Trigonal MgSc2SnO6 from first principles

The starting structure is a calculated one from the Alexandria database (agm004949016).

r2SCAN: meta-GGA DFT (our DFT code), gave the structure
HSE06: hybrid DFT (our DFT code), at the r2SCAN geometry
PBEsol: plane-wave DFT (our DFT code), relaxed for itself
MACE-MPA-0: machine-learned potential, relaxed for itself

Computing times, on virtual CPUs of a shared AMD EPYC server
Method | k-points | One run
r2SCAN (our DFT code) | 6×6×6 | 46 s on 1 CPU
PBEsol (our DFT code) | 6×6×6 | 30 s on 1 CPU
SCAN+rVV10 (VASP) | 6×6×6 | not given
SCAN (GPAW) | 6×6×6 | not given
DD-r2SCANH (VASP) | 3×3×3 | not given
HSE06 (our DFT code) | 3×3×3 | 44 s on 1 CPU
HSE06+BSE (VASP) | 5×5×5 | not given
MACE-MPA-0 | n/a | under 1 s on 1 CPU
One run is the wall time to compute the 10-atom cell from scratch, at fixed geometry with those k-points, plus any analysis of its bands, orbitals and charges, which differs between methods. One run of DD-r2SCANH (VASP) leaves out the run for its permittivity. The time of a method with +BSE in its name includes its semilocal bands and screening, but not the run whose gap it borrows.

{"space_group": "R3 (No. 146, hexagonal axes)", "abc_angstrom": [5.294, 5.294, 14.203], "angles": [90, 90, 120], "sites": [["O", "9b", 0.035, 0.6643, 0.2714], ["O", "9b", 0.009, 0.3074, 0.1058], ["Mg", "3a", 0, 0, 0.0004], ["Sc", "3a", 0, 0, 0.2132], ["Sc", "3a", 0, 0, 0.7123], ["Sn", "3a", 0, 0, 0.5041]]}

Mg has 6 O at 2.06 to 2.19 Å; Sc has 6 O at 2.05 to 2.21 Å; Sn has 6 O at 2.04 to 2.13 Å.

Property | r2SCAN | HSE06 | PBEsol | MACE-MPA-0
Band gap (eV) | 4.55 | 5.58 | 3.77 | n/a
Formation energy (eV/atom) | −3.055 | n/a | −2.863 | −2.934
Volume per atom (Å³) | 11.49 | n/a | 11.45 | 11.88
Mean static permittivity | 14.0 | n/a | 15.0 | n/a
Bulk modulus (GPa) | n/a | n/a | 166 | 153
Harmonic-mean electron mass (m_e) | 0.571 | n/a | 0.541 | n/a
Long-wavelength refractive index | 2.00 | n/a | 2.09 | n/a

In r2SCAN the gap is nearly direct; the valence edge is mainly O p. Excitons were added by the Bethe-Salpeter equation (HSE06+BSE, in VASP), on PBEsol bands moved rigidly to the gap of HSE06. The equation's k-mesh and limited bands can put its refractive index 5% off, or 10% near the absorption edge. HSE06's gap is often 1 to 3 eV too narrow in a wide-gap crystal, and about 1 eV in a thin film, which puts the excitons too low by as much, and an index up to 15% too high. In HSE06+BSE, the mean refractive index at 589 nm is 2.11.

At 0 K, r2SCAN finds no imaginary vibration at the zone centre.